Relaxed structures: Mn4CuS8

Films of Mn4CuS8 with (001) faces were cut to different thicknesses. Each has the bulk's composition, and bare surfaces. Indices refer to the conventional cell of the ordered crystal (F-43m). The in-plane lattice was held at the bulk's, and all atoms relaxed.

Mn4CuS8 (F-43m), spin-polarized, not the ground state, relaxed in PBEsol:
{"group": "F-43m", "cell": {"a": 9.17}, "sites": [["Cu", "4a", 0, 0, 0], ["Mn", "16e", 0.1092, 0.1092, 0.3908], ["S", "16e", 0.1284, 0.1284, 0.6284], ["S", "16e", 0.1367, 0.1367, 0.1367]]}

The (001) surface of Mn4CuS8 (F-43m), 4.6 Å film, spin-polarized, not the ground state, relaxed in r2SCAN:
13
Lattice="6.9026 0 0 0 6.9026 0 0 0 15.507" pbc="T T F"
S 0 1.532 6.414
S 0 5.37 6.414
S 3.451 1.548 6.502
S 3.451 5.355 6.502
Mn 1.765 0 6.777
Mn 5.138 0 6.777
Cu 3.451 3.451 7.753
Mn 0 1.765 8.73
Mn 0 5.138 8.73
S 1.548 3.451 9.005
S 5.355 3.451 9.005
S 1.532 0 9.093
S 5.37 0 9.093

The (001) surface of Mn4CuS8 (F-43m), 4.6 Å film, spin-polarized, not the ground state, relaxed in PBEsol:
13
Lattice="6.4844 0 0 0 6.4844 0 0 0 15.507" pbc="T T F"
S 0 1.493 6.361
S 0 4.991 6.361
S 3.242 1.386 6.556
S 3.242 5.098 6.556
Mn 1.542 0 7.022
Mn 4.942 0 7.022
Cu 3.242 3.242 7.753
Mn 0 1.542 8.484
Mn 0 4.942 8.484
S 1.386 3.242 8.951
S 5.098 3.242 8.951
S 1.493 0 9.146
S 4.991 0 9.146

The (001) surface of Mn4CuS8 (F-43m), 9.2 Å film, spin-polarized, not the ground state, relaxed in r2SCAN:
26
Lattice="6.9026 0 0 0 6.9026 0 0 0 20.0921" pbc="T T F"
S 3.451 1.545 6.251
S 3.451 5.358 6.251
S 0 1.575 6.505
S 0 5.327 6.505
Mn 1.768 0 6.619
Mn 5.135 0 6.619
Cu 3.451 3.451 7.469
Mn 0 1.687 8.84
Mn 0 5.215 8.84
S 1.615 3.451 8.873
S 5.288 3.451 8.873
S 1.613 0 8.959
S 5.29 0 8.959
S 3.451 1.839 11.133
S 3.451 5.064 11.133
S 0 1.837 11.219
S 0 5.066 11.219
Mn 1.764 3.451 11.252
Mn 5.139 3.451 11.252
Cu 0 0 12.623
Mn 3.451 1.684 13.474
Mn 3.451 5.219 13.474
S 1.876 3.451 13.587
S 5.027 3.451 13.587
S 1.907 0 13.841
S 4.996 0 13.841

The (001) surface of Mn4CuS8 (F-43m), 9.2 Å film, spin-polarized, not the ground state, relaxed in PBEsol (doubtful):
26
Lattice="6.4844 0 0 0 6.4844 0 0 0 20.0921" pbc="T T F"
S 3.242 1.387 6.498
S 3.242 5.097 6.498
S 0 1.556 6.571
S 0 4.928 6.571
Mn 1.56 0 7.044
Mn 4.925 0 7.044
Cu 3.242 3.242 7.653
Mn 0 1.356 8.765
Mn 0 5.128 8.765
S 1.433 3.242 8.976
S 5.051 3.242 8.976
S 1.66 0 9.165
S 4.825 0 9.165
S 3.242 1.582 10.927
S 3.242 4.902 10.927
S 0 1.809 11.116
S 0 4.675 11.116
Mn 1.886 3.242 11.328
Mn 4.598 3.242 11.328
Cu 0 0 12.439
Mn 3.242 1.682 13.048
Mn 3.242 4.802 13.048
S 1.686 3.242 13.521
S 4.798 3.242 13.521
S 1.855 0 13.594
S 4.63 0 13.594

The (001) surface of Mn4CuS8 (F-43m), 13.8 Å film, spin-polarized, not the ground state, relaxed in r2SCAN:
39
Lattice="6.9026 0 0 0 6.9026 0 0 0 24.6773" pbc="T T F"
S 3.451 1.543 6.108
S 3.451 5.36 6.108
S 0 1.579 6.347
S 0 5.323 6.347
Mn 1.765 0 6.471
Mn 5.138 0 6.471
Cu 3.451 3.451 7.309
Mn 0 1.697 8.673
S 1.632 3.451 8.735
S 5.271 3.451 8.735
Mn 0 5.206 8.673
S 1.603 0 8.814
S 5.299 0 8.814
S 0 1.852 11.049
S 0 5.051 11.049
Mn 1.776 3.451 11.14
Mn 5.127 3.451 11.14
S 3.451 1.814 11.182
S 3.451 5.089 11.182
Cu 0 0 12.339
Mn 3.451 1.776 13.537
S 1.814 3.451 13.495
S 5.089 3.451 13.495
Mn 3.451 5.127 13.537
S 1.852 0 13.628
S 5.051 0 13.628
S 0 1.603 15.864
S 3.451 1.632 15.943
S 0 5.299 15.864
S 3.451 5.271 15.943
Mn 1.697 0 16.004
Mn 5.206 0 16.004
Cu 3.451 3.451 17.368
Mn 0 1.765 18.207
Mn 0 5.138 18.207
S 1.579 0 18.33
S 5.323 0 18.33
S 1.543 3.451 18.569
S 5.36 3.451 18.569

The (001) surface of Mn4CuS8 (F-43m), 13.8 Å film, spin-polarized, not the ground state, relaxed in PBEsol (doubtful):
39
Lattice="6.4844 0 0 0 6.4844 0 0 0 24.6773" pbc="T T F"
S 3.242 1.382 6.531
S 3.242 5.102 6.531
S 0 1.558 6.614
S 0 4.926 6.614
Mn 1.554 0 7.08
Mn 4.93 0 7.08
Cu 3.242 3.242 7.683
Mn 0 1.356 8.808
Mn 0 5.128 8.808
S 1.447 3.242 9.03
S 5.038 3.242 9.03
S 1.668 0 9.2
S 4.816 0 9.2
S 3.242 1.565 11.135
S 0 1.825 11.126
S 0 4.66 11.126
S 3.242 4.92 11.135
Mn 1.89 3.242 11.405
Mn 4.594 3.242 11.405
Cu 0 0 12.339
Mn 3.242 1.89 13.272
Mn 3.242 4.594 13.272
S 1.565 3.242 13.542
S 4.92 3.242 13.542
S 1.825 0 13.552
S 4.66 0 13.552
S 0 1.668 15.478
S 0 4.816 15.478
S 3.242 1.447 15.647
S 3.242 5.038 15.647
Mn 1.356 0 15.869
Mn 5.128 0 15.869
Cu 3.242 3.242 16.994
Mn 0 1.554 17.597
Mn 0 4.93 17.597
S 1.558 0 18.063
S 4.926 0 18.063
S 1.382 3.242 18.146
S 5.102 3.242 18.146
